Relaxed structures: YSc6Se8

In YSc6Se8, one Se atom in 16 (6-fold site) was replaced by S, Cl or I. All runs used one cell of 30 atoms, in which the atoms and the lattice relaxed.

YSc6Se8 (I4/mmm), relaxed in r2SCAN (our DFT code):
{"group": "I4/mmm", "cell": {"a": 7.739, "c": 10.92}, "sites": [["Sc", "4c", 0, 0.5, 0], ["Sc", "8f", 0.25, 0.25, 0.25], ["Se", "4d", 0, 0.5, 0.25], ["Se", "4e", 0, 0, 0.2593], ["Se", "8h", 0.2408, 0.2408, 0.5], ["Y", "2a", 0, 0, 0]]}

YSc6Se8 (I4/mmm), relaxed in PBEsol (our DFT code):
{"group": "I4/mmm", "cell": {"a": 7.634, "c": 10.766}, "sites": [["Sc", "4c", 0, 0.5, 0], ["Sc", "8f", 0.25, 0.25, 0.25], ["Se", "4d", 0, 0.5, 0.25], ["Se", "4e", 0, 0, 0.2622], ["Se", "8h", 0.2381, 0.2381, 0.5], ["Y", "2a", 0, 0, 0]]}

YSc6Se8 (I4/mmm), relaxed in r2SCAN+SOC (our DFT code):
{"group": "I4/mmm", "cell": {"a": 7.741, "c": 10.916}, "sites": [["Sc", "4c", 0, 0.5, 0], ["Sc", "8f", 0.25, 0.25, 0.25], ["Se", "4d", 0, 0.5, 0.25], ["Se", "4e", 0, 0, 0.2594], ["Se", "8h", 0.2409, 0.2409, 0.5], ["Y", "2a", 0, 0, 0]]}

YSc6Se8 (I4/mmm), relaxed in MS1 (VASP):
{"group": "I4/mmm", "cell": {"a": 7.776, "c": 10.957}, "sites": [["Sc", "4c", 0, 0.5, 0], ["Sc", "8f", 0.25, 0.25, 0.25], ["Se", "4d", 0, 0.5, 0.25], ["Se", "4e", 0, 0, 0.2594], ["Se", "8h", 0.2411, 0.2411, 0.5], ["Y", "2a", 0, 0, 0]]}

YSc6Se8 (I4/mmm), relaxed in HSE06 (our DFT code):
{"group": "I4/mmm", "cell": {"a": 7.705, "c": 10.876}, "sites": [["Sc", "4c", 0, 0.5, 0], ["Sc", "8f", 0.25, 0.25, 0.25], ["Se", "4d", 0, 0.5, 0.25], ["Se", "4e", 0, 0, 0.2603], ["Se", "8h", 0.2398, 0.2398, 0.5], ["Y", "2a", 0, 0, 0]]}

S substituting for Se (6-fold site) in YSc6Se8 (I4/mmm), 1 in 16, relaxed in r2SCAN (our DFT code):
{"group": "P-4m2", "cell": {"a": 7.719, "c": 10.909}, "sites": [["S", "1c", 0.5, 0.5, 0.5], ["Sc", "2e", 0, 0, 0.2476], ["Sc", "2f", 0.5, 0.5, 0.2666], ["Sc", "4h", 0.2461, 0.2461, 0], ["Sc", "4i", 0.2652, 0.2652, 0.5], ["Se", "1a", 0, 0, 0], ["Se", "1b", 0.5, 0.5, 0], ["Se", "1d", 0, 0, 0.5], ["Se", "2g", 0, 0.5, 0.509], ["Se", "2g", 0, 0.5, 0.9907], ["Se", "8l", 0.2413, 0.2595, 0.7499], ["Y", "2g", 0, 0.5, 0.2502]]}

S substituting for Se (6-fold site) in YSc6Se8 (I4/mmm), 1 in 16, relaxed in PBEsol (our DFT code):
{"group": "P-4m2", "cell": {"a": 7.613, "c": 10.75}, "sites": [["S", "1c", 0.5, 0.5, 0.5], ["Sc", "2e", 0, 0, 0.2489], ["Sc", "2f", 0.5, 0.5, 0.2649], ["Sc", "4h", 0.2474, 0.2474, 0], ["Sc", "4i", 0.2639, 0.2639, 0.5], ["Se", "1a", 0, 0, 0], ["Se", "1b", 0.5, 0.5, 0], ["Se", "1d", 0, 0, 0.5], ["Se", "2g", 0, 0.5, 0.512], ["Se", "2g", 0, 0.5, 0.9878], ["Se", "8l", 0.2384, 0.2623, 0.7499], ["Y", "2g", 0, 0.5, 0.2503]]}

S substituting for Se (6-fold site) in YSc6Se8 (I4/mmm), 1 in 16, relaxed in r2SCAN+SOC (our DFT code):
{"group": "P-4m2", "cell": {"a": 7.719, "c": 10.904}, "sites": [["S", "1c", 0.5, 0.5, 0.5], ["Sc", "2e", 0, 0, 0.2478], ["Sc", "2f", 0.5, 0.5, 0.2667], ["Sc", "4h", 0.246, 0.246, 0], ["Sc", "4i", 0.2654, 0.2654, 0.5], ["Se", "1a", 0, 0, 0], ["Se", "1b", 0.5, 0.5, 0], ["Se", "1d", 0, 0, 0.5], ["Se", "2g", 0, 0.5, 0.5091], ["Se", "2g", 0, 0.5, 0.9909], ["Se", "8l", 0.2413, 0.2595, 0.7499], ["Y", "2g", 0, 0.5, 0.2504]]}

S substituting for Se (6-fold site) in YSc6Se8 (I4/mmm), 1 in 16, relaxed in MS1 (VASP):
{"group": "P-4m2", "cell": {"a": 7.754, "c": 10.957}, "sites": [["S", "1c", 0.5, 0.5, 0.5], ["Sc", "2e", 0, 0, 0.2463], ["Sc", "2f", 0.5, 0.5, 0.2664], ["Sc", "4h", 0.2441, 0.2441, 0], ["Sc", "4i", 0.2641, 0.2641, 0.5], ["Se", "1a", 0, 0, 0], ["Se", "1b", 0.5, 0.5, 0], ["Se", "1d", 0, 0, 0.5], ["Se", "2g", 0, 0.5, 0.509], ["Se", "2g", 0, 0.5, 0.9913], ["Se", "8l", 0.2416, 0.2591, 0.7499], ["Y", "2g", 0, 0.5, 0.2504]]}

S substituting for Se (6-fold site) in YSc6Se8 (I4/mmm), 1 in 16, relaxed in HSE06 (our DFT code):
{"group": "P-4m2", "cell": {"a": 7.69, "c": 10.878}, "sites": [["S", "1c", 0.5, 0.5, 0.5], ["Sc", "2e", 0, 0, 0.2449], ["Sc", "2f", 0.5, 0.5, 0.2687], ["Sc", "4h", 0.2432, 0.2432, 0], ["Sc", "4i", 0.2671, 0.2671, 0.5], ["Se", "1a", 0, 0, 0], ["Se", "1b", 0.5, 0.5, 0], ["Se", "1d", 0, 0, 0.5], ["Se", "2g", 0, 0.5, 0.5092], ["Se", "2g", 0, 0.5, 0.9902], ["Se", "8l", 0.2407, 0.26, 0.7498], ["Y", "2g", 0, 0.5, 0.25]]}

Cl substituting for Se (6-fold site) in YSc6Se8 (I4/mmm), 1 in 16, relaxed in r2SCAN (our DFT code):
{"group": "P-4m2", "cell": {"a": 7.742, "c": 10.963}, "sites": [["Cl", "1c", 0.5, 0.5, 0.5], ["Sc", "2e", 0, 0, 0.2574], ["Sc", "2f", 0.5, 0.5, 0.2332], ["Sc", "4h", 0.257, 0.257, 0], ["Sc", "4i", 0.2341, 0.2341, 0.5], ["Se", "1a", 0, 0, 0], ["Se", "1b", 0.5, 0.5, 0], ["Se", "1d", 0, 0, 0.5], ["Se", "2g", 0, 0.5, 0.5092], ["Se", "2g", 0, 0.5, 0.9923], ["Se", "8l", 0.2428, 0.2601, 0.7486], ["Y", "2g", 0, 0.5, 0.2511]]}

Cl substituting for Se (6-fold site) in YSc6Se8 (I4/mmm), 1 in 16, relaxed in PBEsol (our DFT code):
{"group": "P-4m2", "cell": {"a": 7.629, "c": 10.799}, "sites": [["Cl", "1c", 0.5, 0.5, 0.5], ["Sc", "2e", 0, 0, 0.2541], ["Sc", "2f", 0.5, 0.5, 0.2358], ["Sc", "4h", 0.2545, 0.2545, 0], ["Sc", "4i", 0.2372, 0.2372, 0.5], ["Se", "1a", 0, 0, 0], ["Se", "1b", 0.5, 0.5, 0], ["Se", "1d", 0, 0, 0.5], ["Se", "2g", 0, 0.5, 0.5125], ["Se", "2g", 0, 0.5, 0.9894], ["Se", "8l", 0.2395, 0.263, 0.7488], ["Y", "2g", 0, 0.5, 0.2514]]}

Cl substituting for Se (6-fold site) in YSc6Se8 (I4/mmm), 1 in 16, relaxed in r2SCAN+SOC (our DFT code):
{"group": "P-4m2", "cell": {"a": 7.743, "c": 10.965}, "sites": [["Cl", "1c", 0.5, 0.5, 0.5], ["Sc", "2e", 0, 0, 0.2574], ["Sc", "2f", 0.5, 0.5, 0.2329], ["Sc", "4h", 0.2572, 0.2572, 0], ["Sc", "4i", 0.2341, 0.2341, 0.5], ["Se", "1a", 0, 0, 0], ["Se", "1b", 0.5, 0.5, 0], ["Se", "1d", 0, 0, 0.5], ["Se", "2g", 0, 0.5, 0.5091], ["Se", "2g", 0, 0.5, 0.9923], ["Se", "8l", 0.2429, 0.26, 0.7486], ["Y", "2g", 0, 0.5, 0.251]]}

Cl substituting for Se (6-fold site) in YSc6Se8 (I4/mmm), 1 in 16, relaxed in HSE06 (our DFT code):
{"group": "P-4m2", "cell": {"a": 7.723, "c": 10.937}, "sites": [["Cl", "1c", 0.5, 0.5, 0.5], ["Sc", "2e", 0, 0, 0.2605], ["Sc", "2f", 0.5, 0.5, 0.2315], ["Sc", "4h", 0.2598, 0.2598, 0], ["Sc", "4i", 0.2316, 0.2316, 0.5], ["Se", "1a", 0, 0, 0], ["Se", "1b", 0.5, 0.5, 0], ["Se", "1d", 0, 0, 0.5], ["Se", "2g", 0, 0.5, 0.5092], ["Se", "2g", 0, 0.5, 0.992], ["Se", "8l", 0.2426, 0.2603, 0.7486], ["Y", "2g", 0, 0.5, 0.2508]]}

I substituting for Se (6-fold site) in YSc6Se8 (I4/mmm), 1 in 16, relaxed in r2SCAN (our DFT code):
{"group": "P-4m2", "cell": {"a": 7.803, "c": 11.046}, "sites": [["I", "1c", 0.5, 0.5, 0.5], ["Sc", "2e", 0, 0, 0.2586], ["Sc", "2f", 0.5, 0.5, 0.2277], ["Sc", "4h", 0.2578, 0.2578, 0], ["Sc", "4i", 0.2278, 0.2278, 0.5], ["Se", "1a", 0, 0, 0], ["Se", "1b", 0.5, 0.5, 0], ["Se", "1d", 0, 0, 0.5], ["Se", "2g", 0, 0.5, 0.5071], ["Se", "2g", 0, 0.5, 0.9933], ["Se", "8l", 0.2436, 0.2578, 0.7497], ["Y", "2g", 0, 0.5, 0.2503]]}

I substituting for Se (6-fold site) in YSc6Se8 (I4/mmm), 1 in 16, relaxed in PBEsol (our DFT code):
{"group": "P-4m2", "cell": {"a": 7.688, "c": 10.883}, "sites": [["I", "1c", 0.5, 0.5, 0.5], ["Sc", "2e", 0, 0, 0.256], ["Sc", "2f", 0.5, 0.5, 0.2295], ["Sc", "4h", 0.2558, 0.2558, 0], ["Sc", "4i", 0.2303, 0.2303, 0.5], ["Se", "1a", 0, 0, 0], ["Se", "1b", 0.5, 0.5, 0], ["Se", "1d", 0, 0, 0.5], ["Se", "2g", 0, 0.5, 0.5103], ["Se", "2g", 0, 0.5, 0.9902], ["Se", "8l", 0.2405, 0.2609, 0.7496], ["Y", "2g", 0, 0.5, 0.2504]]}

I substituting for Se (6-fold site) in YSc6Se8 (I4/mmm), 1 in 16, relaxed in r2SCAN+SOC (our DFT code):
{"group": "P-4m2", "cell": {"a": 7.802, "c": 11.047}, "sites": [["I", "1c", 0.5, 0.5, 0.5], ["Sc", "2e", 0, 0, 0.2587], ["Sc", "2f", 0.5, 0.5, 0.2276], ["Sc", "4h", 0.2579, 0.2579, 0], ["Sc", "4i", 0.228, 0.228, 0.5], ["Se", "1a", 0, 0, 0], ["Se", "1b", 0.5, 0.5, 0], ["Se", "1d", 0, 0, 0.5], ["Se", "2g", 0, 0.5, 0.5071], ["Se", "2g", 0, 0.5, 0.9932], ["Se", "8l", 0.2436, 0.2578, 0.7497], ["Y", "2g", 0, 0.5, 0.2503]]}

I substituting for Se (6-fold site) in YSc6Se8 (I4/mmm), 1 in 16, relaxed in MS1 (VASP):
{"group": "P-4m2", "cell": {"a": 7.841, "c": 11.103}, "sites": [["I", "1c", 0.5, 0.5, 0.5], ["Sc", "2e", 0, 0, 0.2593], ["Sc", "2f", 0.5, 0.5, 0.2273], ["Sc", "4h", 0.2593, 0.2593, 0], ["Sc", "4i", 0.2275, 0.2275, 0.5], ["Se", "1a", 0, 0, 0], ["Se", "1b", 0.5, 0.5, 0], ["Se", "1d", 0, 0, 0.5], ["Se", "2g", 0, 0.5, 0.5067], ["Se", "2g", 0, 0.5, 0.9938], ["Se", "8l", 0.2442, 0.2575, 0.7496], ["Y", "2g", 0, 0.5, 0.2504]]}

I substituting for Se (6-fold site) in YSc6Se8 (I4/mmm), 1 in 16, relaxed in HSE06 (our DFT code):
{"group": "P-4m2", "cell": {"a": 7.779, "c": 11.014}, "sites": [["I", "1c", 0.5, 0.5, 0.5], ["Sc", "2e", 0, 0, 0.261], ["Sc", "2f", 0.5, 0.5, 0.2266], ["Sc", "4h", 0.26, 0.26, 0], ["Sc", "4i", 0.2262, 0.2262, 0.5], ["Se", "1a", 0, 0, 0], ["Se", "1b", 0.5, 0.5, 0], ["Se", "1d", 0, 0, 0.5], ["Se", "2g", 0, 0.5, 0.5074], ["Se", "2g", 0, 0.5, 0.9929], ["Se", "8l", 0.2433, 0.2582, 0.7496], ["Y", "2g", 0, 0.5, 0.2503]]}
